Relaxed structures: GeSi3

In GeSi3, every Ge atom was replaced by C or Sn. Each began in the structure of GeSi3, and the atoms and the lattice relaxed within its symmetry.

GeSi3 (R3m), relaxed in PBE (GPAW):
{"group": "R3m", "cell": {"a": 3.919, "c": 19.196}, "sites": [["Ge", "3a", 0, 0, 0.25], ["Si", "3a", 0, 0, 0.3767], ["Si", "3a", 0, 0, 0.75], ["Si", "3a", 0, 0, 0.8733]]}

CSi3 (R3m), relaxed in PBE (GPAW):
{"group": "R3m", "cell": {"a": 3.411, "c": 17.743}, "sites": [["C", "3a", 0, 0, 0.7492], ["Si", "3a", 0, 0, 0.1137], ["Si", "3a", 0, 0, 0.2464], ["Si", "3a", 0, 0, 0.6407]]}

SnSi3 (R3m), relaxed in PBE (GPAW):
{"group": "R3m", "cell": {"a": 4.073, "c": 20.047}, "sites": [["Si", "3a", 0, 0, 0.1319], ["Si", "3a", 0, 0, 0.2497], ["Si", "3a", 0, 0, 0.6188], ["Sn", "3a", 0, 0, 0.7496]]}

SnSi3 (R3m), held on the lattice of GeSi3, relaxed in PBE (GPAW):
{"group": "R3m", "cell": {"a": 3.919, "c": 19.192}, "sites": [["Si", "3a", 0, 0, 0.382], ["Si", "3a", 0, 0, 0.7491], ["Si", "3a", 0, 0, 0.8675], ["Sn", "3a", 0, 0, 0.2513]]}
